Relaxed structures: MnPt2Ag

In MnPt2Ag, one Pt atom in 16 was replaced by Cu or Au. All runs used one cell of 32 atoms, in which the atoms and the lattice relaxed.

MnPt2Ag (P2/m), spin-polarized, relaxed in r2SCAN:
{"group": "P2/m", "cell": {"a": 2.824, "b": 2.825, "c": 7.744, "beta": 90.03}, "sites": [["Ag", "1c", 0, 0, 0.5], ["Mn", "1a", 0, 0, 0], ["Pt", "2n", 0.4999, 0.5, 0.7686]]}

MnPt2Ag (P2/m), spin-polarized, relaxed in PBEsol:
{"group": "P2/m", "cell": {"a": 2.781, "b": 2.781, "c": 7.645, "beta": 90.01}, "sites": [["Ag", "1c", 0, 0, 0.5], ["Mn", "1a", 0, 0, 0], ["Pt", "2n", 0.5, 0.5, 0.7715]]}

MnPt2Ag (P2/m), spin-polarized, relaxed in HSE06:
{"group": "P2/m", "cell": {"a": 2.844, "b": 2.846, "c": 7.762, "beta": 90.06}, "sites": [["Ag", "1c", 0, 0, 0.5], ["Mn", "1a", 0, 0, 0], ["Pt", "2n", 0.4996, 0.5, 0.7663]]}

Cu substituting for Pt in MnPt2Ag (P2/m), 1 in 16, spin-polarized, relaxed in r2SCAN:
32
Lattice="5.6336 -5.6331 0.0011 -5.6335 -5.633 0.0011 0 -2.815 -7.749" pbc="T T T"
Mn -0.001 -11.267 -7.737
Mn -2.816 -8.447 -7.739
Mn 0 -8.447 -7.739
Mn 2.818 -5.634 -7.738
Pt -1.408 -9.857 -5.957
Pt 1.467 -9.857 -5.96
Pt 4.225 -7.099 -5.956
Pt -4.225 -7.041 -5.959
Pt -1.408 -6.981 -5.96
Pt 1.409 -7.041 -5.959
Pt 1.349 -4.224 -5.961
Cu -1.408 -4.223 -5.869
Ag -0.001 -11.267 -3.882
Ag 2.825 -8.455 -3.885
Ag -2.817 -8.448 -3.884
Ag 0 -8.448 -3.884
Ag -2.809 -5.626 -3.886
Ag -0.008 -5.626 -3.886
Ag 2.817 -5.634 -3.883
Ag -0.008 -2.822 -3.886
Pt -1.408 -9.857 -1.791
Pt 1.408 -9.857 -1.798
Pt -4.226 -7.041 -1.789
Pt -1.408 -7.041 -1.793
Pt 1.409 -7.041 -1.789
Pt 4.225 -7.04 -1.774
Pt -1.408 -4.223 -1.796
Pt 1.409 -4.224 -1.799
Mn 2.82 -5.633 -0.001
Mn 5.63 -5.633 -0.001
Mn -2.815 -2.816 -0.003
Mn -0.001 -2.816 -0.003

Cu substituting for Pt in MnPt2Ag (P2/m), 1 in 16, spin-polarized, relaxed in PBEsol:
32
Lattice="5.5475 -5.5472 -0.0008 -5.5475 -5.5472 -0.0008 0 -2.7748 -7.6346" pbc="T T T"
Mn -0.001 -11.101 -7.628
Mn -2.775 -8.318 -7.63
Mn 0.001 -8.318 -7.63
Mn 2.786 -8.33 -7.634
Mn 5.535 -8.329 -7.634
Mn 2.774 -5.553 -7.627
Pt -1.387 -9.707 -5.885
Pt 1.431 -9.709 -5.895
Pt 4.161 -6.979 -5.89
Pt -4.159 -6.936 -5.9
Pt -1.387 -6.89 -5.891
Pt 1.386 -6.936 -5.9
Pt 1.342 -4.162 -5.894
Cu -1.387 -4.162 -5.818
Ag 0.002 -11.097 -3.826
Ag -2.776 -8.319 -3.824
Ag 0.002 -8.319 -3.824
Ag 2.78 -8.328 -3.833
Ag 2.772 -5.55 -3.825
Ag -2.767 -5.541 -3.832
Ag -0.007 -5.541 -3.832
Ag -0.007 -2.781 -3.832
Pt -1.387 -9.709 -1.747
Pt 1.387 -9.708 -1.749
Pt -4.162 -6.934 -1.74
Pt -1.387 -6.933 -1.745
Pt 1.388 -6.934 -1.74
Pt 4.161 -6.934 -1.742
Pt -1.387 -4.159 -1.749
Pt 1.387 -4.161 -1.748
Mn -2.763 -2.765 -0.001
Mn -0.01 -2.765 -0.001

Cu substituting for Pt in MnPt2Ag (P2/m), 1 in 16, spin-polarized, relaxed in HSE06:
32
Lattice="5.6873 -5.6863 0.0013 -5.6876 -5.6866 0.0013 -0.0001 -2.8415 -7.7416" pbc="T T T"
Mn 0.002 -11.37 -7.73
Mn -2.848 -8.529 -7.732
Mn 0.004 -8.53 -7.732
Mn 2.842 -5.684 -7.731
Pt -1.422 -9.95 -5.936
Pt 1.472 -9.95 -5.935
Pt 4.265 -7.157 -5.937
Pt -4.266 -7.107 -5.936
Pt -1.422 -7.056 -5.942
Pt 1.422 -7.107 -5.936
Pt 1.371 -4.264 -5.936
Cu -1.422 -4.263 -5.83
Ag -0.001 -11.374 -3.88
Ag -2.843 -8.528 -3.881
Ag -0.001 -8.528 -3.881
Ag 2.849 -8.532 -3.878
Ag -2.838 -5.682 -3.88
Ag -0.006 -5.682 -3.88
Ag 2.845 -5.687 -3.881
Ag -0.006 -2.846 -3.88
Pt -1.422 -9.952 -1.805
Pt 1.422 -9.951 -1.816
Pt -4.267 -7.108 -1.807
Pt -1.422 -7.108 -1.809
Pt 1.423 -7.108 -1.807
Pt 4.265 -7.107 -1.789
Pt -1.422 -4.263 -1.81
Pt 1.422 -4.264 -1.817
Mn 2.838 -8.53 -0.003
Mn -5.682 -5.685 -0.002
Mn 2.838 -5.684 -0.002
Mn 0.005 -2.844 -0.004

Au substituting for Pt in MnPt2Ag (P2/m), 1 in 16, spin-polarized, relaxed in r2SCAN:
32
Lattice="5.6517 -5.6515 0.0008 -5.6514 -5.6512 0.0008 0.0001 -2.8246 -7.7854" pbc="T T T"
Pt -1.413 -9.89 -5.993
Pt 1.402 -9.89 -5.988
Pt -4.238 -7.064 -5.984
Pt -1.413 -7.075 -5.989
Pt 1.413 -7.064 -5.984
Pt 4.239 -7.052 -5.986
Pt 1.424 -4.238 -5.989
Au -1.413 -4.238 -5.919
Ag -0.005 -11.301 -3.891
Ag -2.822 -8.48 -3.895
Ag -0.003 -8.48 -3.895
Ag 2.816 -8.461 -3.877
Ag -2.838 -5.664 -3.881
Ag 0.013 -5.664 -3.881
Ag 2.831 -5.65 -3.892
Ag 0.01 -2.81 -3.878
Pt -1.413 -9.89 -1.799
Pt 1.41 -9.889 -1.813
Pt -4.239 -7.063 -1.794
Pt -1.413 -7.066 -1.804
Pt 1.414 -7.063 -1.794
Pt 4.239 -7.061 -1.772
Pt -1.413 -4.237 -1.808
Pt 1.416 -4.238 -1.814
Mn 0.021 -11.281 -0.013
Mn 0 -8.478 -0.003
Mn 2.806 -8.5 -0.016
Mn 0 -5.65 -0.006
Mn -2.825 -5.65 -0.006
Mn 2.805 -5.63 -0.014
Mn 0.02 -2.848 -0.017
Mn 2.826 -2.827 -0.004

Au substituting for Pt in MnPt2Ag (P2/m), 1 in 16, spin-polarized, relaxed in PBEsol:
32
Lattice="5.5689 -5.5693 -0.0009 -5.5689 -5.5692 -0.0009 0 -2.7859 -7.6602" pbc="T T T"
Pt -1.392 -9.747 -5.926
Pt 1.379 -9.748 -5.914
Pt -4.176 -6.963 -5.905
Pt -1.392 -6.976 -5.915
Pt 1.392 -6.963 -5.905
Pt 4.177 -6.949 -5.915
Au -1.392 -4.178 -5.85
Pt 1.406 -4.178 -5.913
Ag -0.006 -11.139 -3.831
Ag -2.78 -8.357 -3.833
Ag -0.004 -8.357 -3.833
Ag 2.778 -8.341 -3.819
Ag -2.793 -5.582 -3.821
Ag 0.009 -5.582 -3.821
Ag 2.791 -5.569 -3.831
Ag 0.007 -2.771 -3.818
Pt -1.392 -9.746 -1.752
Pt 1.39 -9.746 -1.772
Pt -1.392 -4.177 -1.756
Pt 1.394 -4.177 -1.771
Pt -4.177 -6.961 -1.747
Pt -1.392 -6.963 -1.743
Pt 1.392 -6.962 -1.747
Pt 4.177 -6.96 -1.722
Mn 0.024 -11.114 -0.016
Mn 0.008 -8.362 -0.005
Mn 2.761 -8.379 -0.017
Mn -2.792 -5.561 -0.007
Mn 0.008 -5.561 -0.007
Mn 2.761 -5.545 -0.015
Mn 0.024 -2.81 -0.016
Mn 2.777 -2.793 -0.005

Au substituting for Pt in MnPt2Ag (P2/m), 1 in 16, spin-polarized, relaxed in HSE06:
32
Lattice="5.6996 -5.6994 0.0009 -5.6996 -5.6995 0.0009 0 -2.8486 -7.7793" pbc="T T T"
Pt -1.425 -9.973 -5.97
Pt 1.416 -9.973 -5.966
Pt -4.275 -7.124 -5.963
Pt -1.425 -7.133 -5.968
Pt 1.425 -7.124 -5.963
Pt 4.275 -7.114 -5.963
Pt 1.434 -4.274 -5.967
Au -1.425 -4.274 -5.898
Ag -0.006 -11.397 -3.89
Ag -2.846 -8.552 -3.893
Ag -0.004 -8.552 -3.893
Ag 2.838 -8.532 -3.874
Ag -2.863 -5.713 -3.877
Ag 0.013 -5.713 -3.877
Ag 2.855 -5.697 -3.89
Ag 0.011 -2.833 -3.875
Pt -1.425 -9.974 -1.814
Pt 1.422 -9.973 -1.828
Pt -4.275 -7.124 -1.811
Pt -1.425 -7.127 -1.82
Pt 1.426 -7.124 -1.81
Pt 4.275 -7.121 -1.791
Pt -1.425 -4.274 -1.825
Pt 1.428 -4.274 -1.829
Mn 0.02 -11.378 -0.012
Mn 2.83 -8.572 -0.016
Mn -2.849 -8.549 0
Mn -0.001 -8.549 0
Mn -2.848 -5.699 -0.004
Mn -0.002 -5.699 -0.004
Mn 2.83 -5.678 -0.013
Mn 0.02 -2.872 -0.017
